Relaxed structures: CsHSe

In CsHSe, one Se atom in 16 was replaced by Br, Sb or Te. All runs used one cell of 48 atoms, in which the atoms and the lattice relaxed.

CsHSe (R3m), relaxed in r2SCAN (our DFT code):
{"group": "R3m", "cell": {"a": 5.708, "c": 10.912}, "sites": [["Cs", "3a", 0, 0, 0.9633], ["H", "3a", 0, 0, 0.5978], ["Se", "3a", 0, 0, 0.4632]]}

CsHSe (R3m), relaxed in r2SCAN+D3(BJ) (our DFT code):
{"group": "R3m", "cell": {"a": 5.703, "c": 10.492}, "sites": [["Cs", "3a", 0, 0, 0.9615], ["H", "3a", 0, 0, 0.6014], ["Se", "3a", 0, 0, 0.4614]]}

CsHSe (R3m), relaxed in sX-LDA (VASP):
{"group": "R3m", "cell": {"a": 5.545, "c": 10.436}, "sites": [["Cs", "3a", 0, 0, 0.045], ["H", "3a", 0, 0, 0.6833], ["Se", "3a", 0, 0, 0.5441]]}

Sb substituting for Se in CsHSe (R3m), 1 in 16, spin-polarized, relaxed in r2SCAN (our DFT code):
{"group": "R3m", "cell": {"a": 11.453, "c": 43.936}, "sites": [["Cs", "3a", 0, 0, 0.01], ["Cs", "3a", 0, 0, 0.2616], ["Cs", "3a", 0, 0, 0.5118], ["Cs", "3a", 0, 0, 0.7617], ["Cs", "9b", 0.0008, 0.5004, 0.0124], ["Cs", "9b", 0.0068, 0.5034, 0.2641], ["Cs", "9b", 0.1675, 0.3351, 0.0938], ["Cs", "9b", 0.1723, 0.3445, 0.8421], ["H", "3a", 0, 0, 0.167], ["H", "3a", 0, 0, 0.4201], ["H", "3a", 0, 0, 0.6722], ["H", "3a", 0, 0, 0.9247], ["H", "9b", 0.0084, 0.5042, 0.9199], ["H", "9b", 0.1672, 0.3345, 0.7531], ["H", "9b", 0.1696, 0.3393, 0.0041], ["H", "9b", 0.1702, 0.3404, 0.5028], ["Sb", "3a", 0, 0, 0.8854], ["Se", "3a", 0, 0, 0.1336], ["Se", "3a", 0, 0, 0.3867], ["Se", "3a", 0, 0, 0.6387], ["Se", "9b", 0.0013, 0.5006, 0.1361], ["Se", "9b", 0.167, 0.3339, 0.7197], ["Se", "9b", 0.167, 0.3341, 0.2199], ["Se", "9b", 0.1686, 0.3372, 0.9707]]}

Sb substituting for Se in CsHSe (R3m), 1 in 16, spin-polarized, relaxed in PBEsol (our DFT code):
{"group": "R3m", "cell": {"a": 11.258, "c": 42.866}, "sites": [["Cs", "3a", 0, 0, 0.0096], ["Cs", "3a", 0, 0, 0.2614], ["Cs", "3a", 0, 0, 0.5119], ["Cs", "3a", 0, 0, 0.7615], ["Cs", "9b", 0.0006, 0.5003, 0.012], ["Cs", "9b", 0.0058, 0.5029, 0.2635], ["Cs", "9b", 0.1676, 0.3352, 0.0937], ["Cs", "9b", 0.1727, 0.3454, 0.842], ["H", "3a", 0, 0, 0.1677], ["H", "3a", 0, 0, 0.421], ["H", "3a", 0, 0, 0.6725], ["H", "3a", 0, 0, 0.9245], ["H", "9b", 0.0099, 0.505, 0.9208], ["H", "9b", 0.167, 0.334, 0.7538], ["H", "9b", 0.1692, 0.3384, 0.0047], ["H", "9b", 0.1734, 0.3468, 0.5039], ["Sb", "3a", 0, 0, 0.8839], ["Se", "3a", 0, 0, 0.1331], ["Se", "3a", 0, 0, 0.3863], ["Se", "3a", 0, 0, 0.6379], ["Se", "9b", 0.0009, 0.5004, 0.136], ["Se", "9b", 0.1668, 0.3337, 0.2197], ["Se", "9b", 0.1672, 0.3344, 0.7192], ["Se", "9b", 0.1685, 0.337, 0.9701]]}

Sb substituting for Se in CsHSe (R3m), 1 in 16, spin-polarized, relaxed in r2SCAN+D3(BJ) (our DFT code):
{"group": "R3m", "cell": {"a": 11.448, "c": 42.147}, "sites": [["Cs", "3a", 0, 0, 0.2197], ["Cs", "3a", 0, 0, 0.4676], ["Cs", "3a", 0, 0, 0.7194], ["Cs", "3a", 0, 0, 0.97], ["Cs", "9b", 0.0013, 0.5007, 0.4707], ["Cs", "9b", 0.0072, 0.5036, 0.7226], ["Cs", "9b", 0.1674, 0.3349, 0.552], ["Cs", "9b", 0.172, 0.3441, 0.3003], ["H", "3a", 0, 0, 0.1321], ["H", "3a", 0, 0, 0.3849], ["H", "3a", 0, 0, 0.6266], ["H", "3a", 0, 0, 0.88], ["H", "9b", 0.0094, 0.5047, 0.3795], ["H", "9b", 0.1679, 0.3357, 0.2125], ["H", "9b", 0.1692, 0.3385, 0.4636], ["H", "9b", 0.1707, 0.3414, 0.9624], ["Sb", "3a", 0, 0, 0.344], ["Se", "3a", 0, 0, 0.0973], ["Se", "3a", 0, 0, 0.5917], ["Se", "3a", 0, 0, 0.8451], ["Se", "9b", 0.0012, 0.5006, 0.5942], ["Se", "9b", 0.1672, 0.3344, 0.1777], ["Se", "9b", 0.1672, 0.3345, 0.6781], ["Se", "9b", 0.169, 0.338, 0.4287]]}

Sb substituting for Se in CsHSe (R3m), 1 in 16, spin-polarized, relaxed in HSE06 (VASP):
{"group": "R3m", "cell": {"a": 11.382, "c": 45.624}, "sites": [["Cs", "3a", 0, 0, 0.221], ["Cs", "3a", 0, 0, 0.4696], ["Cs", "3a", 0, 0, 0.7211], ["Cs", "3a", 0, 0, 0.971], ["Cs", "9b", 0.0006, 0.5003, 0.4716], ["Cs", "9b", 0.0066, 0.5033, 0.7231], ["Cs", "9b", 0.1675, 0.335, 0.5532], ["Cs", "9b", 0.1725, 0.345, 0.3017], ["H", "3a", 0, 0, 0.1296], ["H", "3a", 0, 0, 0.382], ["H", "3a", 0, 0, 0.625], ["H", "3a", 0, 0, 0.8778], ["H", "9b", 0.0089, 0.5044, 0.3776], ["H", "9b", 0.1672, 0.3343, 0.2109], ["H", "9b", 0.1697, 0.3393, 0.4618], ["H", "9b", 0.1699, 0.3398, 0.9606], ["Sb", "3a", 0, 0, 0.3441], ["Se", "3a", 0, 0, 0.0974], ["Se", "3a", 0, 0, 0.5928], ["Se", "3a", 0, 0, 0.8456], ["Se", "9b", 0.0012, 0.5006, 0.5951], ["Se", "9b", 0.1668, 0.3337, 0.1787], ["Se", "9b", 0.167, 0.3341, 0.6788], ["Se", "9b", 0.1682, 0.3364, 0.4296]]}

Te substituting for Se in CsHSe (R3m), 1 in 16, relaxed in r2SCAN (our DFT code):
{"group": "R3m", "cell": {"a": 11.455, "c": 43.839}, "sites": [["Cs", "3a", 0, 0, 0.0298], ["Cs", "3a", 0, 0, 0.2797], ["Cs", "3a", 0, 0, 0.5303], ["Cs", "3a", 0, 0, 0.7798], ["Cs", "9b", 0.0015, 0.5007, 0.7806], ["Cs", "9b", 0.0091, 0.5045, 0.0316], ["Cs", "9b", 0.1671, 0.3342, 0.8626], ["Cs", "9b", 0.1703, 0.3407, 0.6115], ["H", "3a", 0, 0, 0.1213], ["H", "3a", 0, 0, 0.3739], ["H", "3a", 0, 0, 0.6175], ["H", "3a", 0, 0, 0.8692], ["H", "9b", 0.0012, 0.5006, 0.1214], ["H", "9b", 0.0034, 0.5017, 0.8709], ["H", "9b", 0.0044, 0.5022, 0.3716], ["H", "9b", 0.1701, 0.3402, 0.9548], ["Se", "3a", 0, 0, 0.1548], ["Se", "3a", 0, 0, 0.4074], ["Se", "3a", 0, 0, 0.9027], ["Se", "9b", 0, 0.5, 0.1549], ["Se", "9b", 0.0006, 0.5003, 0.6549], ["Se", "9b", 0.0013, 0.5006, 0.9045], ["Se", "9b", 0.167, 0.334, 0.7385], ["Te", "3a", 0, 0, 0.6555]]}

Te substituting for Se in CsHSe (R3m), 1 in 16, relaxed in PBEsol (our DFT code):
{"group": "R3m", "cell": {"a": 11.256, "c": 42.895}, "sites": [["Cs", "3a", 0, 0, 0.0108], ["Cs", "3a", 0, 0, 0.2614], ["Cs", "3a", 0, 0, 0.5114], ["Cs", "3a", 0, 0, 0.7614], ["Cs", "9b", 0.0008, 0.5004, 0.0118], ["Cs", "9b", 0.0073, 0.5036, 0.2628], ["Cs", "9b", 0.1674, 0.3349, 0.0939], ["Cs", "9b", 0.1715, 0.343, 0.8428], ["H", "3a", 0, 0, 0.168], ["H", "3a", 0, 0, 0.4207], ["H", "3a", 0, 0, 0.6729], ["H", "3a", 0, 0, 0.9242], ["H", "9b", 0.0085, 0.5042, 0.9206], ["H", "9b", 0.1674, 0.3349, 0.7539], ["H", "9b", 0.1682, 0.3365, 0.0042], ["H", "9b", 0.1705, 0.341, 0.5039], ["Se", "3a", 0, 0, 0.1334], ["Se", "3a", 0, 0, 0.3862], ["Se", "3a", 0, 0, 0.6383], ["Se", "9b", 0.0004, 0.5002, 0.136], ["Se", "9b", 0.1668, 0.3335, 0.7193], ["Se", "9b", 0.1669, 0.3338, 0.2195], ["Se", "9b", 0.1672, 0.3344, 0.9697], ["Te", "3a", 0, 0, 0.8851]]}

Te substituting for Se in CsHSe (R3m), 1 in 16, relaxed in r2SCAN+D3(BJ) (our DFT code):
{"group": "R3m", "cell": {"a": 11.443, "c": 42.159}, "sites": [["Cs", "3a", 0, 0, 0.0303], ["Cs", "3a", 0, 0, 0.2803], ["Cs", "3a", 0, 0, 0.5309], ["Cs", "3a", 0, 0, 0.7803], ["Cs", "9b", 0.0014, 0.5007, 0.781], ["Cs", "9b", 0.0091, 0.5045, 0.0322], ["Cs", "9b", 0.1672, 0.3345, 0.8629], ["Cs", "9b", 0.1704, 0.3409, 0.6117], ["H", "3a", 0, 0, 0.1203], ["H", "3a", 0, 0, 0.3731], ["H", "3a", 0, 0, 0.6164], ["H", "3a", 0, 0, 0.868], ["H", "9b", 0.0018, 0.5009, 0.1206], ["H", "9b", 0.0034, 0.5017, 0.8701], ["H", "9b", 0.0053, 0.5027, 0.3708], ["H", "9b", 0.1705, 0.341, 0.9539], ["Se", "3a", 0, 0, 0.1551], ["Se", "3a", 0, 0, 0.4079], ["Se", "3a", 0, 0, 0.9028], ["Se", "9b", 0.0003, 0.5002, 0.1555], ["Se", "9b", 0.0008, 0.5004, 0.6553], ["Se", "9b", 0.0017, 0.5009, 0.9049], ["Se", "9b", 0.1669, 0.3339, 0.7389], ["Te", "3a", 0, 0, 0.6559]]}

Te substituting for Se in CsHSe (R3m), 1 in 16, relaxed in HSE06 (our DFT code):
{"group": "R3m", "cell": {"a": 11.432, "c": 45.248}, "sites": [["Cs", "3a", 0, 0, 0.0293], ["Cs", "3a", 0, 0, 0.279], ["Cs", "3a", 0, 0, 0.5297], ["Cs", "3a", 0, 0, 0.7791], ["Cs", "9b", 0.0013, 0.5006, 0.7799], ["Cs", "9b", 0.009, 0.5045, 0.0308], ["Cs", "9b", 0.1669, 0.3338, 0.8621], ["Cs", "9b", 0.1701, 0.3402, 0.6112], ["H", "3a", 0, 0, 0.1222], ["H", "3a", 0, 0, 0.3742], ["H", "3a", 0, 0, 0.6186], ["H", "3a", 0, 0, 0.8704], ["H", "9b", 0.0008, 0.5004, 0.1222], ["H", "9b", 0.0036, 0.5018, 0.8718], ["H", "9b", 0.0045, 0.5022, 0.3724], ["H", "9b", 0.1702, 0.3404, 0.9556], ["Se", "3a", 0, 0, 0.1546], ["Se", "3a", 0, 0, 0.4067], ["Se", "3a", 0, 0, 0.9029], ["Se", "9b", 0, 0.5, 0.1547], ["Se", "9b", 0.0006, 0.5003, 0.6547], ["Se", "9b", 0.001, 0.5005, 0.9043], ["Se", "9b", 0.167, 0.3339, 0.7381], ["Te", "3a", 0, 0, 0.6553]]}

Te substituting for Se in CsHSe (R3m), 1 in 16, relaxed in sX-LDA (VASP):
{"group": "R3m", "cell": {"a": 11.138, "c": 41.787}, "sites": [["Cs", "3a", 0, 0, 0.2388], ["Cs", "3a", 0, 0, 0.4887], ["Cs", "3a", 0, 0, 0.7389], ["Cs", "3a", 0, 0, 0.9895], ["Cs", "9b", 0.0017, 0.5008, 0.2395], ["Cs", "9b", 0.0095, 0.5047, 0.4907], ["Cs", "9b", 0.1673, 0.3345, 0.3215], ["Cs", "9b", 0.1705, 0.3411, 0.0703], ["H", "3a", 0, 0, 0.0752], ["H", "3a", 0, 0, 0.3265], ["H", "3a", 0, 0, 0.5791], ["H", "3a", 0, 0, 0.8319], ["H", "9b", 0.0026, 0.5013, 0.5794], ["H", "9b", 0.0032, 0.5016, 0.329], ["H", "9b", 0.0069, 0.5034, 0.8294], ["H", "9b", 0.1711, 0.3422, 0.4127], ["Se", "3a", 0, 0, 0.3613], ["Se", "3a", 0, 0, 0.6138], ["Se", "3a", 0, 0, 0.8667], ["Se", "9b", 0.0004, 0.5002, 0.6141], ["Se", "9b", 0.0008, 0.5004, 0.114], ["Se", "9b", 0.0014, 0.5007, 0.3638], ["Se", "9b", 0.1669, 0.3337, 0.1975], ["Te", "3a", 0, 0, 0.1146]]}
